Crystal record: Ru3Co2Ni5 (R-3m)

This crystal was built from Ru3Co2Al5 (R-3m; itself made from RuAl by substitution) by replacing Al by Ni.

We optimised the atoms and lattice with plane-wave PBEsol in VASP, keeping the symmetry. For comparison we relaxed it with the machine-learned potential MACE-MPA-0.

Computing times, on virtual CPUs of a shared AMD EPYC server
Method | k-points | One run
PBEsol (VASP) | 9×9×9 | not given
MACE-MPA-0 | n/a | under 1 s on 1 CPU
PBEsol+DMFT (w2dynamics) | 10×10×10 | 23 min on 16 CPUs
One run is the wall time to compute the 10-atom cell from scratch, at fixed geometry with those k-points, plus any analysis of its bands, orbitals and charges, which differs between methods. DMFT's k-points and times are for primitive cells, which can have fewer atoms, and one run covers its bands and all the iterations of its loop.

A machine-learned potential finds that this structure, once disturbed, distorts and gains at least 94 meV per atom. The density of states is a broadened average over interpolated bands, and can be 20% or more from the value at the Fermi level itself. The spins were started parallel, and another order may lie lower.

The crystal is trigonal (R-3m). Its primitive cell in extended XYZ format, in Å:
10
Lattice="-4.0006 0 0 2.0003 -3.4647 0 2.0003 1.1549 8.1984" pbc="T T T"
Ni -2 -1.155 1.718
Ni 0 -2.31 3.222
Ni 0 0 4.977
Ni 2 -1.155 6.48
Ni 0 0 0
Co 0 0 2.512
Co 0 -2.31 5.687
Ru 2 -1.155 4.099
Ru 0 0 7.437
Ru 0 -2.31 0.762

Formation energy (eV/atom): PBEsol gives 0.288, MACE-MPA-0 gives 0.278
Spin moment per atom (μB): PBEsol gives 0.17
Volume per atom (Å³): PBEsol gives 11.36, MACE-MPA-0 gives 12.16
Density of states at E_F (states/eV per atom): PBEsol gives 1.49

It has no band gap in PBEsol, and the states at the Fermi level are mainly Ni d, Co d and Ru d. Dynamical mean-field theory (PBEsol+DMFT in w2dynamics; U = 7.3 eV and J = 0.88 eV on Co d; U = 8.5 eV and J = 0.93 eV on Ni d; U = 4.7 eV and J = 0.62 eV on Ru d) describes the paramagnet at 600 K. Such results depend on U and J. The paramagnet is a Fermi liquid. It has a mass enhancement of 1.7 and no large unscreened d moment.

At 0 K, MACE-MPA-0 finds it unstable against strain. In PBEsol it is unstable against its elements.